Relaxed structures: RbNaH2O2

Biaxial strain was applied to RbNaH2O2 in the (001) plane. Positive strain is tensile. Indices refer to the conventional cell of the ordered crystal (Pm). The atoms and the rest of the lattice relaxed, so that the only stress is the imposed one.

RbNaH2O2 (Pm), +1% biaxial strain in the (001) plane, relaxed in PBE (doubtful):
{"group": "Pm", "cell": {"a": 4.339, "b": 4.171, "c": 6.131, "beta": 107.99}, "sites": [["H", "1a", 0.0808, 0, 0.6308], ["H", "1b", 0.9003, 0.5, 0.362], ["Na", "1a", 0.4612, 0, 0.1611], ["O", "1a", 0.1993, 0, 0.7931], ["O", "1b", 0.6721, 0.5, 0.2742], ["Rb", "1b", 0.6863, 0.5, 0.7788]]}

RbNaH2O2 (Pm), +2% biaxial strain in the (001) plane, relaxed in PBE (doubtful):
{"group": "Pm", "cell": {"a": 4.38, "b": 4.212, "c": 6.11, "beta": 108.21}, "sites": [["H", "1a", 0.082, 0, 0.63], ["H", "1b", 0.896, 0.5, 0.3621], ["Na", "1a", 0.4648, 0, 0.1618], ["O", "1a", 0.2008, 0, 0.7928], ["O", "1b", 0.6694, 0.5, 0.2738], ["Rb", "1b", 0.687, 0.5, 0.7796]]}

RbNaH2O2 (Pm), +3% biaxial strain in the (001) plane, relaxed in PBE (doubtful):
{"group": "Pm", "cell": {"a": 4.423, "b": 4.253, "c": 6.09, "beta": 108.48}, "sites": [["H", "1a", 0.0827, 0, 0.6291], ["H", "1b", 0.8922, 0.5, 0.3624], ["Na", "1a", 0.4682, 0, 0.1624], ["O", "1a", 0.2025, 0, 0.7925], ["O", "1b", 0.6671, 0.5, 0.2734], ["Rb", "1b", 0.6873, 0.5, 0.7802]]}

RbNaH2O2 (Pm), +3% biaxial strain in the (001) plane, other dimensions held, relaxed in PBE (doubtful):
{"group": "Pm", "cell": {"a": 4.425, "b": 4.253, "c": 6.166, "beta": 108.15}, "sites": [["H", "1a", 0.0884, 0, 0.6339], ["H", "1b", 0.889, 0.5, 0.3579], ["Na", "1a", 0.4683, 0, 0.1604], ["O", "1a", 0.2023, 0, 0.7958], ["O", "1b", 0.6641, 0.5, 0.2723], ["Rb", "1b", 0.688, 0.5, 0.7796]]}
